Relaxed structures: NbWMo4

In NbWMo4, a fraction x of the Nb atoms was replaced by Ta. Every composition used one cell of 12 atoms with 2 of these sites, and the atoms and the lattice relaxed.

NbWMo4 (P-1), relaxed in r2SCAN (our DFT code):
{"group": "P-1", "cell": {"a": 3.175, "b": 5.267, "c": 6.353, "alpha": 107.4, "beta": 90.03, "gamma": 107.53}, "sites": [["Mo", "2i", 0.3307, 0.661, 0.6629], ["Mo", "2i", 0.3326, 0.6653, 0.1688], ["Nb", "1a", 0, 0, 0], ["W", "1b", 0, 0, 0.5]]}

NbWMo4 (P-1), relaxed in PBEsol (our DFT code):
{"group": "P-1", "cell": {"a": 3.155, "b": 5.23, "c": 6.31, "alpha": 72.61, "beta": 89.95, "gamma": 72.47}, "sites": [["Mo", "2i", 0.3304, 0.3387, 0.6633], ["Mo", "2i", 0.3328, 0.3344, 0.1684], ["Nb", "1a", 0, 0, 0], ["W", "1b", 0, 0, 0.5]]}

NbWMo4 (P-1), relaxed in vdW-DF2 (VASP):
{"group": "P-1", "cell": {"a": 3.251, "b": 5.39, "c": 6.502, "alpha": 107.39, "beta": 90.05, "gamma": 107.52}, "sites": [["Mo", "2i", 0.3311, 0.6618, 0.6632], ["Mo", "2i", 0.3327, 0.6652, 0.1685], ["Nb", "1a", 0, 0, 0], ["W", "1b", 0, 0, 0.5]]}

NbWMo4 (P-1), relaxed in r2SCAN+SOC (our DFT code):
{"group": "P-1", "cell": {"a": 3.175, "b": 5.267, "c": 6.354, "alpha": 107.42, "beta": 90.04, "gamma": 107.52}, "sites": [["Mo", "2i", 0.3306, 0.6609, 0.6629], ["Mo", "2i", 0.3326, 0.6653, 0.1687], ["Nb", "1a", 0, 0, 0], ["W", "1b", 0, 0, 0.5]]}

NbWMo4 (P-1), relaxed in HSE06 (our DFT code):
{"group": "P-1", "cell": {"a": 3.16, "b": 5.248, "c": 6.327, "alpha": 72.47, "beta": 89.96, "gamma": 72.49}, "sites": [["Mo", "2i", 0.3302, 0.3398, 0.6628], ["Mo", "2i", 0.3322, 0.3354, 0.1686], ["Nb", "1a", 0, 0, 0], ["W", "1b", 0, 0, 0.5]]}

TaNbW2Mo8 (P-1), relaxed in PBEsol (our DFT code):
{"group": "P-1", "cell": {"a": 5.231, "b": 6.31, "c": 6.893, "alpha": 103.31, "beta": 110.33, "gamma": 107.52}, "sites": [["Mo", "2i", 0.0014, 0.1665, 0.6631], ["Mo", "2i", 0.0018, 0.6662, 0.6632], ["Mo", "2i", 0.496, 0.0821, 0.8317], ["Mo", "2i", 0.4968, 0.5817, 0.8313], ["Nb", "1c", 0, 0.5, 0], ["Ta", "1a", 0, 0, 0], ["W", "2i", 0.4991, 0.2495, 0.499]]}

TaNbW2Mo8 (P-1), relaxed in vdW-DF2 (VASP):
{"group": "P-1", "cell": {"a": 5.393, "b": 6.502, "c": 7.098, "alpha": 103.26, "beta": 110.32, "gamma": 107.56}, "sites": [["Mo", "2i", 0.0009, 0.1663, 0.6631], ["Mo", "2i", 0.0012, 0.666, 0.6631], ["Mo", "2i", 0.4957, 0.082, 0.8317], ["Mo", "2i", 0.4964, 0.5816, 0.8312], ["Nb", "1c", 0, 0.5, 0], ["Ta", "1a", 0, 0, 0], ["W", "2i", 0.4991, 0.2495, 0.499]]}

TaNbW2Mo8 (P-1), relaxed in r2SCAN+SOC (our DFT code):
{"group": "P-1", "cell": {"a": 5.269, "b": 6.349, "c": 6.932, "alpha": 103.27, "beta": 110.3, "gamma": 107.54}, "sites": [["Mo", "2i", 0.0013, 0.1662, 0.6627], ["Mo", "2i", 0.0019, 0.6661, 0.6629], ["Mo", "2i", 0.4954, 0.0819, 0.8316], ["Mo", "2i", 0.4963, 0.5816, 0.831], ["Nb", "1c", 0, 0.5, 0], ["Ta", "1a", 0, 0, 0], ["W", "2i", 0.4989, 0.2494, 0.4988]]}

TaNbW2Mo8 (P-1), relaxed in HSE06 (our DFT code):
{"group": "P-1", "cell": {"a": 5.251, "b": 6.32, "c": 6.895, "alpha": 103.19, "beta": 110.29, "gamma": 107.5}, "sites": [["Mo", "2i", 0.002, 0.1665, 0.6625], ["Mo", "2i", 0.0024, 0.666, 0.6626], ["Mo", "2i", 0.4945, 0.0818, 0.8315], ["Mo", "2i", 0.4953, 0.5812, 0.8309], ["Nb", "1c", 0, 0.5, 0], ["Ta", "1a", 0, 0, 0], ["W", "2i", 0.499, 0.2495, 0.4989]]}

TaWMo4 (C2/m), relaxed in r2SCAN (our DFT code):
{"group": "C2/m", "cell": {"a": 10.05, "b": 3.173, "c": 6.353, "beta": 108.38}, "sites": [["Mo", "4i", 0.168, 0.5, 0.8312], ["Mo", "4i", 0.1692, 0.5, 0.3372], ["Ta", "2a", 0, 0, 0], ["W", "2c", 0, 0, 0.5]]}

TaWMo4 (started in C2/m), relaxed in PBEsol (our DFT code):
{"group": "P-1", "cell": {"a": 3.155, "b": 5.233, "c": 6.312, "alpha": 72.58, "beta": 89.95, "gamma": 72.48}, "sites": [["Mo", "2i", 0.3307, 0.3382, 0.6631], ["Mo", "2i", 0.332, 0.3358, 0.1686], ["Ta", "1a", 0, 0, 0], ["W", "1b", 0, 0, 0.5]]}

TaWMo4 (started in C2/m), relaxed in vdW-DF2 (VASP):
{"group": "P-1", "cell": {"a": 3.25, "b": 5.394, "c": 6.504, "alpha": 107.45, "beta": 90.02, "gamma": 107.52}, "sites": [["Mo", "2i", 0.3312, 0.6622, 0.663], ["Mo", "2i", 0.3322, 0.6641, 0.1687], ["Ta", "1a", 0, 0, 0], ["W", "1b", 0, 0, 0.5]]}
